Relaxed structures: Pd3FeCu2

In Pd3FeCu2, every Cu atom was replaced by Zn or Ag. Each began in the structure of Pd3FeCu2, and the atoms and the lattice relaxed within its symmetry.

Pd3FeCu2 (P4/mmm), spin-polarized, relaxed in r2SCAN (our DFT code):
{"group": "P4/mmm", "cell": {"a": 3.042, "c": 8.724}, "sites": [["Cu", "2g", 0, 0, 0.3361], ["Fe", "1a", 0, 0, 0], ["Pd", "1d", 0.5, 0.5, 0.5], ["Pd", "2h", 0.5, 0.5, 0.1665]]}

Pd3FeCu2 (P4/mmm), spin-polarized, relaxed in PBEsol (our DFT code):
{"group": "P4/mmm", "cell": {"a": 3.024, "c": 8.635}, "sites": [["Cu", "2g", 0, 0, 0.3349], ["Fe", "1a", 0, 0, 0], ["Pd", "1d", 0.5, 0.5, 0.5], ["Pd", "2h", 0.5, 0.5, 0.1663]]}

Pd3FeCu2 (P4/mmm), spin-polarized, relaxed in LDA (VASP):
{"group": "P4/mmm", "cell": {"a": 2.972, "c": 8.661}, "sites": [["Cu", "2g", 0, 0, 0.335], ["Fe", "1a", 0, 0, 0], ["Pd", "1d", 0.5, 0.5, 0.5], ["Pd", "2h", 0.5, 0.5, 0.1667]]}

Pd3FeCu2 (P4/mmm), spin-polarized, relaxed in MS-B86bl (VASP):
{"group": "P4/mmm", "cell": {"a": 3.03, "c": 8.734}, "sites": [["Cu", "2g", 0, 0, 0.3358], ["Fe", "1a", 0, 0, 0], ["Pd", "1d", 0.5, 0.5, 0.5], ["Pd", "2h", 0.5, 0.5, 0.1667]]}

Pd3FeCu2 (P4/mmm), spin-polarized, relaxed in HSE06 (our DFT code):
{"group": "P4/mmm", "cell": {"a": 3.059, "c": 8.794}, "sites": [["Cu", "2g", 0, 0, 0.3361], ["Fe", "1a", 0, 0, 0], ["Pd", "1d", 0.5, 0.5, 0.5], ["Pd", "2h", 0.5, 0.5, 0.1646]]}

Pd3FeCu2 (P4/mmm), spin-polarized, relaxed in HSEsol (our DFT code):
{"group": "P4/mmm", "cell": {"a": 3.025, "c": 8.675}, "sites": [["Cu", "2g", 0, 0, 0.3364], ["Fe", "1a", 0, 0, 0], ["Pd", "1d", 0.5, 0.5, 0.5], ["Pd", "2h", 0.5, 0.5, 0.1653]]}

Pd3FeCu2 (P4/mmm), spin-polarized, relaxed in BLYP (SIESTA):
{"group": "P4/mmm", "cell": {"a": 3.132, "c": 8.955}, "sites": [["Cu", "2g", 0, 0, 0.3359], ["Fe", "1a", 0, 0, 0], ["Pd", "1d", 0.5, 0.5, 0.5], ["Pd", "2h", 0.5, 0.5, 0.165]]}

Pd3FeZn2 (P4/mmm), spin-polarized, relaxed in PBEsol (our DFT code):
{"group": "P4/mmm", "cell": {"a": 2.804, "c": 10.349}, "sites": [["Fe", "1a", 0, 0, 0], ["Pd", "1d", 0.5, 0.5, 0.5], ["Pd", "2h", 0.5, 0.5, 0.1671], ["Zn", "2g", 0, 0, 0.3335]]}

Pd3FeZn2 (P4/mmm), spin-polarized, relaxed in LDA (VASP):
{"group": "P4/mmm", "cell": {"a": 2.774, "c": 10.274}, "sites": [["Fe", "1a", 0, 0, 0], ["Pd", "1d", 0.5, 0.5, 0.5], ["Pd", "2h", 0.5, 0.5, 0.1664], ["Zn", "2g", 0, 0, 0.333]]}

Pd3FeZn2 (P4/mmm), spin-polarized, relaxed in MS-B86bl (VASP):
{"group": "P4/mmm", "cell": {"a": 2.822, "c": 10.474}, "sites": [["Fe", "1a", 0, 0, 0], ["Pd", "1d", 0.5, 0.5, 0.5], ["Pd", "2h", 0.5, 0.5, 0.1689], ["Zn", "2g", 0, 0, 0.3348]]}

Pd3FeZn2 (P4/mmm), spin-polarized, relaxed in HSE06 (our DFT code):
{"group": "P4/mmm", "cell": {"a": 2.87, "c": 10.434}, "sites": [["Fe", "1a", 0, 0, 0], ["Pd", "1d", 0.5, 0.5, 0.5], ["Pd", "2h", 0.5, 0.5, 0.1743], ["Zn", "2g", 0, 0, 0.336]]}

Pd3FeZn2 (P4/mmm), spin-polarized, relaxed in HSEsol (our DFT code):
{"group": "P4/mmm", "cell": {"a": 2.832, "c": 10.329}, "sites": [["Fe", "1a", 0, 0, 0], ["Pd", "1d", 0.5, 0.5, 0.5], ["Pd", "2h", 0.5, 0.5, 0.1739], ["Zn", "2g", 0, 0, 0.336]]}

Pd3FeAg2 (P4/mmm), spin-polarized, relaxed in PBEsol (our DFT code) (doubtful: it relaxed to a cell whose proportions differ from the given one's by over 8%):
{"group": "P4/mmm", "cell": {"a": 2.775, "c": 11.52}, "sites": [["Ag", "2g", 0, 0, 0.3262], ["Fe", "1a", 0, 0, 0], ["Pd", "1d", 0.5, 0.5, 0.5], ["Pd", "2h", 0.5, 0.5, 0.1478]]}

Pd3FeAg2 (P4/mmm), spin-polarized, relaxed in LDA (VASP) (doubtful: it relaxed to a cell whose proportions differ from the given one's by over 8%):
{"group": "P4/mmm", "cell": {"a": 2.744, "c": 11.407}, "sites": [["Ag", "2g", 0, 0, 0.326], ["Fe", "1a", 0, 0, 0], ["Pd", "1d", 0.5, 0.5, 0.5], ["Pd", "2h", 0.5, 0.5, 0.1477]]}

Pd3FeAg2 (P4/mmm), spin-polarized, relaxed in MS-B86bl (VASP):
{"group": "P4/mmm", "cell": {"a": 2.88, "c": 11.041}, "sites": [["Ag", "2g", 0, 0, 0.3253], ["Fe", "1a", 0, 0, 0], ["Pd", "1d", 0.5, 0.5, 0.5], ["Pd", "2h", 0.5, 0.5, 0.1443]]}

Pd3FeAg2 (P4/mmm), spin-polarized, relaxed in HSE06 (our DFT code):
{"group": "P4/mmm", "cell": {"a": 2.973, "c": 10.619}, "sites": [["Ag", "2g", 0, 0, 0.3257], ["Fe", "1a", 0, 0, 0], ["Pd", "1d", 0.5, 0.5, 0.5], ["Pd", "2h", 0.5, 0.5, 0.1429]]}

Pd3FeAg2 (P4/mmm), spin-polarized, relaxed in HSEsol (our DFT code):
{"group": "P4/mmm", "cell": {"a": 2.924, "c": 10.553}, "sites": [["Ag", "2g", 0, 0, 0.3262], ["Fe", "1a", 0, 0, 0], ["Pd", "1d", 0.5, 0.5, 0.5], ["Pd", "2h", 0.5, 0.5, 0.1442]]}

Pd3FeAg2 (P4/mmm), spin-polarized, relaxed in BLYP (SIESTA):
{"group": "P4/mmm", "cell": {"a": 2.923, "c": 11.809}, "sites": [["Ag", "2g", 0, 0, 0.325], ["Fe", "1a", 0, 0, 0], ["Pd", "1d", 0.5, 0.5, 0.5], ["Pd", "2h", 0.5, 0.5, 0.1429]]}

Pd3FeZn2 (P4/mmm), held on the lattice of Pd3FeCu2, spin-polarized, relaxed in r2SCAN (our DFT code):
{"group": "P4/mmm", "cell": {"a": 3.042, "c": 8.725}, "sites": [["Fe", "1a", 0, 0, 0], ["Pd", "1d", 0.5, 0.5, 0.5], ["Pd", "2h", 0.5, 0.5, 0.167], ["Zn", "2g", 0, 0, 0.3334]]}

Pd3FeZn2 (P4/mmm), held on the lattice of Pd3FeCu2, spin-polarized, relaxed in PBEsol (our DFT code):
{"group": "P4/mmm", "cell": {"a": 3.024, "c": 8.635}, "sites": [["Fe", "1a", 0, 0, 0], ["Pd", "1d", 0.5, 0.5, 0.5], ["Pd", "2h", 0.5, 0.5, 0.1667], ["Zn", "2g", 0, 0, 0.3321]]}

Pd3FeZn2 (P4/mmm), held on the lattice of Pd3FeCu2, spin-polarized, relaxed in LDA (VASP):
{"group": "P4/mmm", "cell": {"a": 2.973, "c": 8.658}, "sites": [["Fe", "1a", 0, 0, 0], ["Pd", "1d", 0.5, 0.5, 0.5], ["Pd", "2h", 0.5, 0.5, 0.1673], ["Zn", "2g", 0, 0, 0.3318]]}

Pd3FeZn2 (P4/mmm), held on the lattice of Pd3FeCu2, spin-polarized, relaxed in MS-B86bl (VASP):
{"group": "P4/mmm", "cell": {"a": 3.03, "c": 8.733}, "sites": [["Fe", "1a", 0, 0, 0], ["Pd", "1d", 0.5, 0.5, 0.5], ["Pd", "2h", 0.5, 0.5, 0.167], ["Zn", "2g", 0, 0, 0.3349]]}

Pd3FeZn2 (P4/mmm), held on the lattice of Pd3FeCu2, spin-polarized, relaxed in HSE06 (our DFT code):
{"group": "P4/mmm", "cell": {"a": 3.059, "c": 8.792}, "sites": [["Fe", "1a", 0, 0, 0], ["Pd", "1d", 0.5, 0.5, 0.5], ["Pd", "2h", 0.5, 0.5, 0.1673], ["Zn", "2g", 0, 0, 0.3335]]}

Pd3FeZn2 (P4/mmm), held on the lattice of Pd3FeCu2, spin-polarized, relaxed in HSEsol (our DFT code):
{"group": "P4/mmm", "cell": {"a": 3.023, "c": 8.682}, "sites": [["Fe", "1a", 0, 0, 0], ["Pd", "1d", 0.5, 0.5, 0.5], ["Pd", "2h", 0.5, 0.5, 0.1674], ["Zn", "2g", 0, 0, 0.3336]]}
